Relaxed structures: TiNb12Al3

One point defect at a time was put into TiNb12Al3: Nb vacancy (site 2 of 5); Al-on-Nb antisite (site 4 of 5). The perfect cell has 32 atoms. Its lattice was held, and the atoms relaxed.

TiNb12Al3 (Pmmm), relaxed in r2SCAN:
{"group": "Pmmm", "cell": {"a": 5.191, "b": 5.212, "c": 10.367}, "sites": [["Al", "1c", 0, 0, 0.5], ["Al", "2t", 0.5, 0.5, 0.2512], ["Nb", "2k", 0.2498, 0.5, 0], ["Nb", "2l", 0.2426, 0.5, 0.5], ["Nb", "2s", 0.5, 0, 0.126], ["Nb", "2s", 0.5, 0, 0.3774], ["Nb", "4u", 0, 0.2468, 0.2517], ["Ti", "1a", 0, 0, 0]]}

TiNb12Al3 (Pmmm), relaxed in PBEsol:
{"group": "Pmmm", "cell": {"a": 5.147, "b": 5.168, "c": 10.286}, "sites": [["Al", "1c", 0, 0, 0.5], ["Al", "2t", 0.5, 0.5, 0.2511], ["Nb", "2k", 0.2499, 0.5, 0], ["Nb", "2l", 0.2441, 0.5, 0.5], ["Nb", "2s", 0.5, 0, 0.1264], ["Nb", "2s", 0.5, 0, 0.3766], ["Nb", "4u", 0, 0.2475, 0.2513], ["Ti", "1a", 0, 0, 0]]}

TiNb12Al3 (Pmmm), relaxed in r2SCAN+D3(BJ):
{"group": "Pmmm", "cell": {"a": 5.163, "b": 5.181, "c": 10.308}, "sites": [["Al", "1c", 0, 0, 0.5], ["Al", "2t", 0.5, 0.5, 0.2512], ["Nb", "2k", 0.2502, 0.5, 0], ["Nb", "2l", 0.2428, 0.5, 0.5], ["Nb", "2s", 0.5, 0, 0.1261], ["Nb", "2s", 0.5, 0, 0.3773], ["Nb", "4u", 0, 0.247, 0.2517], ["Ti", "1a", 0, 0, 0]]}

A neutral Nb vacancy (site 2 of 5) in TiNb12Al3 (Pmmm), 32-atom cell, relaxed in r2SCAN:
{"group": "Fmm2", "cell": {"a": 10.423, "b": 20.733, "c": 10.383}, "sites": [["Al", "8c", 0, 0.122, 0.2508], ["Al", "8c", 0, 0.1279, 0.7501], ["Al", "8d", 0.243, 0, 0.996], ["Nb", "4a", 0, 0, 0.1204], ["Nb", "4a", 0, 0, 0.3914], ["Nb", "4a", 0, 0, 0.8575], ["Nb", "8c", 0, 0.2474, 0.1258], ["Nb", "8c", 0, 0.2477, 0.3769], ["Nb", "16e", 0.1253, 0.1231, 0.998], ["Nb", "16e", 0.1267, 0.1251, 0.4992], ["Nb", "16e", 0.244, 0.0604, 0.2494], ["Nb", "16e", 0.2468, 0.1864, 0.254], ["Ti", "8b", 0.25, 0.25, 0.0039]]}

A neutral Nb vacancy (site 2 of 5) in TiNb12Al3 (Pmmm), 32-atom cell, relaxed in PBEsol:
{"group": "Fmm2", "cell": {"a": 10.335, "b": 20.572, "c": 10.294}, "sites": [["Al", "8c", 0, 0.1224, 0.2504], ["Al", "8c", 0, 0.1273, 0.7498], ["Al", "8d", 0.2445, 0, 0.9973], ["Nb", "4a", 0, 0, 0.1206], ["Nb", "4a", 0, 0, 0.3909], ["Nb", "4a", 0, 0, 0.8586], ["Nb", "8c", 0, 0.2477, 0.1255], ["Nb", "8c", 0, 0.2478, 0.3765], ["Nb", "16e", 0.1251, 0.1231, 0.9982], ["Nb", "16e", 0.1262, 0.1253, 0.499], ["Nb", "16e", 0.2444, 0.0607, 0.2502], ["Nb", "16e", 0.2472, 0.1865, 0.2533], ["Ti", "8b", 0.25, 0.25, 0.0032]]}

A neutral Nb vacancy (site 2 of 5) in TiNb12Al3 (Pmmm), 32-atom cell, relaxed in r2SCAN+D3(BJ):
{"group": "Fmm2", "cell": {"a": 10.362, "b": 20.615, "c": 10.325}, "sites": [["Al", "8c", 0, 0.1219, 0.2511], ["Al", "8c", 0, 0.1279, 0.7499], ["Al", "8d", 0.243, 0, 0.9959], ["Nb", "4a", 0, 0, 0.1202], ["Nb", "4a", 0, 0, 0.3933], ["Nb", "4a", 0, 0, 0.8552], ["Nb", "8c", 0, 0.2474, 0.126], ["Nb", "8c", 0, 0.2476, 0.3768], ["Nb", "16e", 0.125, 0.1231, 0.998], ["Nb", "16e", 0.1267, 0.1248, 0.4999], ["Nb", "16e", 0.2445, 0.0604, 0.249], ["Nb", "16e", 0.2469, 0.1864, 0.2538], ["Ti", "8b", 0.25, 0.25, 0.0038]]}

A neutral Al-on-Nb antisite (site 4 of 5) in TiNb12Al3 (Pmmm), 32-atom cell, relaxed in r2SCAN:
{"group": "Fmm2", "cell": {"a": 10.383, "b": 10.423, "c": 20.733}, "sites": [["Al", "4a", 0, 0, 0.0619], ["Al", "8c", 0, 0.2484, 0.626], ["Al", "8c", 0, 0.2499, 0.8754], ["Al", "8d", 0.249, 0, 0.4986], ["Nb", "4a", 0, 0, 0.19], ["Nb", "4a", 0, 0, 0.3132], ["Nb", "4a", 0, 0, 0.4389], ["Nb", "4a", 0, 0, 0.5619], ["Nb", "4a", 0, 0, 0.6864], ["Nb", "4a", 0, 0, 0.8121], ["Nb", "4a", 0, 0, 0.9344], ["Nb", "16e", 0.1258, 0.248, 0.2497], ["Nb", "16e", 0.1269, 0.2491, 0.4997], ["Nb", "16e", 0.2494, 0.1228, 0.876], ["Nb", "16e", 0.2498, 0.1237, 0.6248], ["Ti", "8d", 0.2495, 0, 0.75]]}

A neutral Al-on-Nb antisite (site 4 of 5) in TiNb12Al3 (Pmmm), 32-atom cell, relaxed in PBEsol:
{"group": "Fmm2", "cell": {"a": 10.294, "b": 10.335, "c": 20.572}, "sites": [["Al", "4a", 0, 0, 0.062], ["Al", "8c", 0, 0.2483, 0.626], ["Al", "8c", 0, 0.25, 0.3753], ["Al", "8d", 0.2488, 0, 0.4986], ["Nb", "4a", 0, 0, 0.19], ["Nb", "4a", 0, 0, 0.3132], ["Nb", "4a", 0, 0, 0.4387], ["Nb", "4a", 0, 0, 0.562], ["Nb", "4a", 0, 0, 0.6865], ["Nb", "4a", 0, 0, 0.8123], ["Nb", "4a", 0, 0, 0.9345], ["Nb", "16e", 0.1257, 0.2484, 0.2497], ["Nb", "16e", 0.1265, 0.2492, 0.4997], ["Nb", "16e", 0.2494, 0.1231, 0.8759], ["Nb", "16e", 0.2498, 0.1239, 0.625], ["Ti", "8d", 0.2495, 0, 0.7501]]}

A neutral Al-on-Nb antisite (site 4 of 5) in TiNb12Al3 (Pmmm), 32-atom cell, relaxed in r2SCAN+D3(BJ):
{"group": "Fmm2", "cell": {"a": 10.325, "b": 10.362, "c": 20.615}, "sites": [["Al", "4a", 0, 0, 0.0619], ["Al", "8c", 0, 0.2486, 0.6259], ["Al", "8c", 0, 0.2499, 0.8754], ["Al", "8d", 0.2492, 0, 0.4987], ["Nb", "4a", 0, 0, 0.1899], ["Nb", "4a", 0, 0, 0.3132], ["Nb", "4a", 0, 0, 0.4389], ["Nb", "4a", 0, 0, 0.5619], ["Nb", "4a", 0, 0, 0.6864], ["Nb", "4a", 0, 0, 0.8122], ["Nb", "4a", 0, 0, 0.9345], ["Nb", "16e", 0.1257, 0.2481, 0.2497], ["Nb", "16e", 0.1268, 0.2494, 0.4998], ["Nb", "16e", 0.2495, 0.1229, 0.876], ["Nb", "16e", 0.25, 0.1237, 0.1247], ["Ti", "8d", 0.2495, 0, 0.75]]}
